Relaxed structures: Pb3S2Se

In Pb3S2Se, every Pb atom was replaced by Ge, Cd or Hg. Each began in the structure of Pb3S2Se, and the atoms and the lattice relaxed within its symmetry.

Pb3S2Se (C2/c), relaxed in rev-vdW-DF2 (CP2K):
{"group": "C2/c", "cell": {"a": 7.453, "b": 12.924, "c": 7.455, "beta": 109.49}, "sites": [["Pb", "4c", 0.25, 0.25, 0], ["Pb", "8f", 0.2412, 0.0865, 0.5013], ["S", "4e", 0, 0.0843, 0.75], ["S", "4e", 0, 0.2533, 0.25], ["Se", "4e", 0, 0.4193, 0.75]]}

Ge3S2Se (C2/c), unstable to distortion according to a learned potential, relaxed in r2SCAN (our DFT code):
{"group": "C2/c", "cell": {"a": 6.674, "b": 11.759, "c": 6.732, "beta": 109.6}, "sites": [["Ge", "4c", 0.25, 0.25, 0], ["Ge", "8f", 0.2486, 0.0869, 0.5212], ["S", "4e", 0, 0.0912, 0.75], ["S", "4e", 0, 0.2617, 0.25], ["Se", "4e", 0, 0.4204, 0.75]]}

Ge3S2Se (C2/c), unstable to distortion according to a learned potential, relaxed in PBEsol (our DFT code):
{"group": "C2/c", "cell": {"a": 6.625, "b": 11.497, "c": 6.63, "beta": 109.49}, "sites": [["Ge", "4d", 0.25, 0.25, 0.5], ["Ge", "8f", 0.2408, 0.0871, 0.0026], ["S", "4e", 0, 0.0842, 0.25], ["S", "4e", 0, 0.2529, 0.75], ["Se", "4e", 0, 0.4192, 0.25]]}

Ge3S2Se (C2/c), unstable to distortion according to a learned potential, relaxed in r2SCAN+rVV10 (our DFT code):
{"group": "C2/c", "cell": {"a": 6.654, "b": 11.614, "c": 6.677, "beta": 109.55}, "sites": [["Ge", "4c", 0.25, 0.25, 0], ["Ge", "8f", 0.2445, 0.0871, 0.5106], ["S", "4e", 0, 0.087, 0.75], ["S", "4e", 0, 0.2565, 0.25], ["Se", "4e", 0, 0.4197, 0.75]]}

Ge3S2Se (C2/c), unstable to distortion according to a learned potential, relaxed in rev-vdW-DF2 (CP2K):
{"group": "C2/c", "cell": {"a": 6.779, "b": 11.773, "c": 6.786, "beta": 109.5}, "sites": [["Ge", "4c", 0.25, 0.25, 0], ["Ge", "8f", 0.2416, 0.087, 0.5042], ["S", "4e", 0, 0.0847, 0.75], ["S", "4e", 0, 0.2536, 0.25], ["Se", "4e", 0, 0.4192, 0.75]]}

Cd3S2Se (C2/c), relaxed in PBEsol (our DFT code):
{"group": "C2/c", "cell": {"a": 6.715, "b": 11.615, "c": 6.698, "beta": 109.44}, "sites": [["Cd", "4c", 0.25, 0.25, 0], ["Cd", "8f", 0.2371, 0.0874, 0.4994], ["S", "4e", 0, 0.0832, 0.75], ["S", "4e", 0, 0.2496, 0.25], ["Se", "4e", 0, 0.4178, 0.75]]}

Cd3S2Se (C2/c), relaxed in r2SCAN+rVV10 (our DFT code):
{"group": "C2/c", "cell": {"a": 6.744, "b": 11.683, "c": 6.739, "beta": 109.42}, "sites": [["Cd", "4d", 0.25, 0.25, 0.5], ["Cd", "8f", 0.2383, 0.0871, 0.9997], ["S", "4e", 0, 0.0836, 0.25], ["S", "4e", 0, 0.249, 0.75], ["Se", "4e", 0, 0.4178, 0.25]]}

Cd3S2Se (C2/c), relaxed in rev-vdW-DF2 (CP2K):
{"group": "C2/c", "cell": {"a": 6.85, "b": 11.851, "c": 6.836, "beta": 109.45}, "sites": [["Cd", "4c", 0.25, 0.25, 0], ["Cd", "8f", 0.2374, 0.0874, 0.4995], ["S", "4e", 0, 0.0827, 0.75], ["S", "4e", 0, 0.2499, 0.25], ["Se", "4e", 0, 0.4172, 0.75]]}

Hg3S2Se (C2/c), relaxed in PBEsol (our DFT code):
{"group": "C2/c", "cell": {"a": 7.177, "b": 12.716, "c": 7.29, "beta": 116.94}, "sites": [["Hg", "4b", 0, 0.5, 0], ["Hg", "8f", 0, 0.1633, 0.0045], ["S", "4e", 0, 0.0397, 0.25], ["S", "4e", 0, 0.3798, 0.25], ["Se", "4e", 0, 0.2943, 0.75]]}

Hg3S2Se (C2/c), relaxed in r2SCAN+rVV10 (our DFT code):
{"group": "C2/c", "cell": {"a": 7.163, "b": 12.836, "c": 7.309, "beta": 115.71}, "sites": [["Hg", "4a", 0, 0, 0], ["Hg", "8f", 0.0024, 0.3366, 0.4967], ["S", "4e", 0, 0.119, 0.25], ["S", "4e", 0, 0.4587, 0.25], ["Se", "4e", 0, 0.2077, 0.75]]}

Hg3S2Se (C2/c), relaxed in rev-vdW-DF2 (CP2K):
{"group": "C2/c", "cell": {"a": 7.174, "b": 12.988, "c": 7.452, "beta": 117.29}, "sites": [["Hg", "4b", 0, 0.5, 0], ["Hg", "8f", 0.0016, 0.1633, 0.4959], ["S", "4e", 0, 0.0389, 0.25], ["S", "4e", 0, 0.3792, 0.25], ["Se", "4e", 0, 0.2953, 0.75]]}

Hg3S2Se (C2/c), held on the lattice of Pb3S2Se, relaxed in r2SCAN (our DFT code):
{"group": "C2/c", "cell": {"a": 7.397, "b": 12.834, "c": 7.401, "beta": 109.5}, "sites": [["Hg", "4d", 0.25, 0.25, 0.5], ["Hg", "8f", 0.2439, 0.0856, 0.9957], ["S", "4e", 0, 0.1567, 0.25], ["S", "4e", 0, 0.1835, 0.75], ["Se", "4e", 0, 0.4812, 0.25]]}

Hg3S2Se (C2/c), held on the lattice of Pb3S2Se, relaxed in PBEsol (our DFT code):
{"group": "C2/c", "cell": {"a": 7.309, "b": 12.678, "c": 7.312, "beta": 109.51}, "sites": [["Hg", "4d", 0.25, 0.25, 0.5], ["Hg", "8f", 0.2433, 0.0836, 0.9969], ["S", "4e", 0, 0.1519, 0.25], ["S", "4e", 0, 0.1862, 0.75], ["Se", "4e", 0, 0.4725, 0.25]]}

Hg3S2Se (C2/c), held on the lattice of Pb3S2Se, relaxed in r2SCAN+rVV10 (our DFT code):
{"group": "C2/c", "cell": {"a": 7.354, "b": 12.762, "c": 7.359, "beta": 109.51}, "sites": [["Hg", "4c", 0.25, 0.25, 0], ["Hg", "8f", 0.2434, 0.0847, 0.497], ["S", "4e", 0, 0.1534, 0.75], ["S", "4e", 0, 0.1857, 0.25], ["Se", "4e", 0, 0.4764, 0.75]]}

Hg3S2Se (C2/c), held on the lattice of Pb3S2Se, relaxed in rev-vdW-DF2 (CP2K):
{"group": "C2/c", "cell": {"a": 7.453, "b": 12.925, "c": 7.455, "beta": 109.49}, "sites": [["Hg", "4d", 0.25, 0.25, 0.5], ["Hg", "8f", 0.2428, 0.0849, 0.9961], ["S", "4e", 0, 0.1487, 0.25], ["S", "4e", 0, 0.1908, 0.75], ["Se", "4e", 0, 0.4711, 0.25]]}
